Relaxed structures: Zr2Ru3PdSi3

Films of Zr2Ru3PdSi3 with (110) faces were cut to different thicknesses. Each has the bulk's composition, and bare surfaces. Indices refer to the conventional cell of the ordered crystal (Amm2). The in-plane lattice was held at the bulk's, and all atoms relaxed.

The (110) surface of Zr2Ru3PdSi3 (Amm2), 3.5 Å film, relaxed in r2SCAN:
18
Lattice="6.6693 0 0 0 11.5234 0 0 0 16.2309" pbc="T T F"
Zr 5.047 8.958 6.685
Si 6.626 3.791 6.915
Ru 4.241 3.666 7.064
Si 0.288 10.974 7.094
Pd 2.693 10.58 7.278
Ru 1.888 5.146 7.493
Si 6.509 6.808 7.601
Zr 1.965 2.097 7.813
Ru 4.089 6.632 7.821
Zr 5.3 1.837 8.418
Ru 0.755 8.825 8.41
Si 3.174 8.649 8.629
Ru 5.223 10.312 8.738
Pd 6.028 4.877 8.953
Si 3.623 4.484 9.137
Ru 0.906 0.268 9.167
Si 3.291 0.142 9.316
Zr 1.712 6.499 9.546

The (110) surface of Zr2Ru3PdSi3 (Amm2), 3.5 Å film, relaxed in PBEsol:
18
Lattice="6.6331 0 0 0 11.4751 0 0 0 16.2309" pbc="T T F"
Zr 5.03 8.892 6.705
Si 6.573 3.777 6.912
Ru 4.195 3.663 7.069
Si 0.293 10.95 7.067
Pd 2.69 10.549 7.269
Ru 1.881 5.091 7.512
Si 6.49 6.764 7.601
Zr 1.943 2.084 7.801
Ru 4.071 6.573 7.838
Zr 5.26 1.833 8.429
Ru 0.754 8.82 8.393
Si 3.173 8.628 8.629
Ru 5.198 10.301 8.719
Pd 6.006 4.844 8.962
Ru 0.878 0.255 9.161
Si 3.61 4.442 9.164
Si 3.256 0.141 9.319
Zr 1.713 6.501 9.526

The (110) surface of Zr2Ru3PdSi3 (Amm2), 5.3 Å film, relaxed in r2SCAN:
27
Lattice="6.6693 0 0 0 11.5234 0 0 0 17.9953" pbc="T T F"
Si 6.519 3.898 6.636
Ru 4.179 3.9 6.836
Zr 5.365 8.989 6.754
Si 0.316 11.299 7.445
Ru 1.756 5.004 7.593
Ru 4.28 6.62 7.587
Si 0.013 6.698 7.603
Pd 2.741 11.005 7.615
Zr 5.043 1.767 8.038
Zr 1.762 2.386 8.188
Si 3.175 8.656 8.22
Ru 0.773 8.937 8.253
Si 3.67 4.543 8.998
Pd 6.053 4.543 8.998
Ru 5.134 10.305 8.998
Ru 0.773 0.149 9.743
Si 3.175 0.43 9.776
Zr 1.762 6.7 9.808
Zr 5.043 7.319 9.958
Si 0.013 2.388 10.392
Ru 4.28 2.466 10.408
Ru 1.756 4.082 10.402
Pd 2.741 9.604 10.381
Si 0.316 9.311 10.55
Zr 5.365 0.097 11.242
Ru 4.179 5.186 11.159
Si 6.519 5.188 11.359

The (110) surface of Zr2Ru3PdSi3 (Amm2), 5.3 Å film, relaxed in PBEsol:
27
Lattice="6.6331 0 0 0 11.4751 0 0 0 17.9953" pbc="T T F"
Si 6.499 3.892 6.648
Ru 4.162 3.887 6.839
Zr 5.313 8.962 6.766
Si 0.31 11.28 7.44
Ru 1.801 4.996 7.502
Ru 4.24 6.574 7.569
Si 0.018 6.665 7.561
Pd 2.723 10.968 7.634
Zr 5.007 1.748 8.079
Zr 1.761 2.424 8.245
Si 3.118 8.607 8.2
Ru 0.733 8.921 8.244
Si 3.681 4.524 8.998
Pd 6.09 4.524 8.998
Ru 5.089 10.262 8.998
Ru 0.733 0.127 9.752
Si 3.118 0.441 9.796
Zr 1.761 6.624 9.751
Zr 5.007 7.3 9.917
Si 0.018 2.383 10.434
Ru 4.24 2.474 10.426
Pd 2.723 9.555 10.362
Ru 1.801 4.052 10.493
Si 0.31 9.243 10.555
Zr 5.313 0.086 11.23
Ru 4.162 5.161 11.156
Si 6.499 5.156 11.347

The (110) surface of Zr2Ru3PdSi3 (Amm2), 7.1 Å film, relaxed in r2SCAN:
36
Lattice="6.6693 0 0 0 11.5234 0 0 0 19.7598" pbc="T T F"
Zr 5.324 9.159 6.85
Si 6.489 3.715 7.101
Ru 4.172 3.684 7.212
Si 0.544 11.203 7.369
Ru 4.267 6.55 7.543
Ru 1.718 4.976 7.613
Si 0.013 6.734 7.554
Pd 2.865 10.836 7.608
Zr 5.134 1.29 7.895
Si 3.007 8.447 8.019
Zr 1.988 2.273 8.204
Ru 0.741 8.936 8.34
Si 3.591 4.855 9.137
Ru 5.059 10.23 9.197
Pd 6.078 4.908 9.287
Ru 0.77 0.06 9.767
Si 3.25 0.32 9.781
Zr 5.013 7.544 9.826
Zr 1.678 6.694 9.933
Si 6.585 2.395 9.979
Ru 4.105 2.655 9.993
Pd 2.744 9.331 10.473
Ru 1.724 4.008 10.563
Si 0.256 9.384 10.622
Ru 4.075 5.303 11.42
Zr 5.323 0.442 11.556
Si 6.342 5.791 11.74
Zr 1.799 1.425 11.864
Ru 5.053 9.263 12.147
Pd 6.199 3.402 12.152
Si 3.347 7.505 12.206
Ru 0.933 7.689 12.217
Si 3.879 3.035 12.391
Ru 0.837 10.555 12.548
Si 3.154 10.523 12.659
Zr 1.989 5.08 12.91

The (110) surface of Zr2Ru3PdSi3 (Amm2), 7.1 Å film, relaxed in PBEsol:
36
Lattice="6.6331 0 0 0 11.4751 0 0 0 19.7598" pbc="T T F"
Zr 5.259 9.151 6.892
Ru 4.153 3.647 7.248
Si 6.475 3.622 7.217
Si 0.58 11.173 7.342
Ru 4.24 6.487 7.543
Ru 1.714 4.966 7.648
Si 0.016 6.706 7.55
Pd 2.871 10.752 7.656
Zr 5.098 1.221 7.912
Si 2.933 8.336 7.972
Zr 2.017 2.203 8.192
Ru 0.716 8.915 8.338
Si 3.578 4.84 9.148
Ru 5.029 10.195 9.233
Pd 6.045 4.912 9.315
Ru 0.774 0.061 9.758
Zr 4.967 7.522 9.81
Si 3.235 0.305 9.853
Si 6.552 2.398 9.907
Zr 1.65 6.657 9.95
Ru 4.091 2.643 10.001
Pd 2.728 9.267 10.445
Ru 1.713 3.983 10.527
Si 0.261 9.339 10.611
Ru 4.032 5.264 11.422
Zr 5.334 0.5 11.568
Zr 1.782 1.483 11.848
Si 6.249 5.843 11.787
Pd 6.187 3.427 12.104
Ru 5.03 9.213 12.111
Si 3.332 7.473 12.21
Ru 0.923 7.692 12.217
Si 3.897 3.006 12.418
Ru 0.836 10.532 12.512
Si 3.159 10.557 12.543
Zr 1.942 5.028 12.868
